Na4Ta3NbO12 (Im-3m)

This crystal was built from NaTaO3 (Pm-3m) by replacing 25% of the Ta by Nb in an ordered pattern.

The geometry is from LDA (Quantum ESPRESSO, 50 Ry cutoff) under symmetry constraints. Single-point runs followed with the hybrid HSE06@PBE (GPAW). Values from the machine-learned potential SevenNet-0 follow a separate relaxation.

Computing times, on virtual CPUs of a shared server
Method | k-points | One run
LDA (Quantum ESPRESSO) | 4×4×4 | 3.5 min on 4 CPUs
HSE06@PBE (GPAW) | 2×2×2 | not given
SevenNet-0 | n/a | under 1 s on 1 CPU
One run is the wall time to compute the 20-atom cell from scratch, at fixed geometry with those k-points, plus any analysis of its bands, orbitals and charges, which differs between methods.

A machine-learned potential finds that this structure, once disturbed, distorts and gains at least 15 meV per atom.

The crystal is cubic, Im-3m (No. 229), with a = 7.836 Å. Its sites are O 12e (0, 0, 0.250), 12d (0, 1/4, 1/2); Na 8c (1/4, 1/4, 1/4); Nb 2a (0, 0, 0); Ta 6b (0, 0, 1/2). Ta has 6 O at 1.96 Å; Nb has 6 O at 1.96 Å.

Property | Method and value
Band gap (eV) | LDA gives 2.09, HSE06@PBE gives 3.99
Formation energy (eV/atom) | LDA gives −2.908, SevenNet-0 gives −2.609
Volume per atom (Å³) | LDA gives 12.03, SevenNet-0 gives 12.69
Bulk modulus (GPa) | SevenNet-0 gives 190

In LDA the gap is nearly direct in this ordered cell; the valence edge is mainly O p; the conduction edge is mainly Ta d and Nb d.

At 0 K, SevenNet-0 finds it unstable, with imaginary vibration at the zone centre (down to 111i cm⁻¹).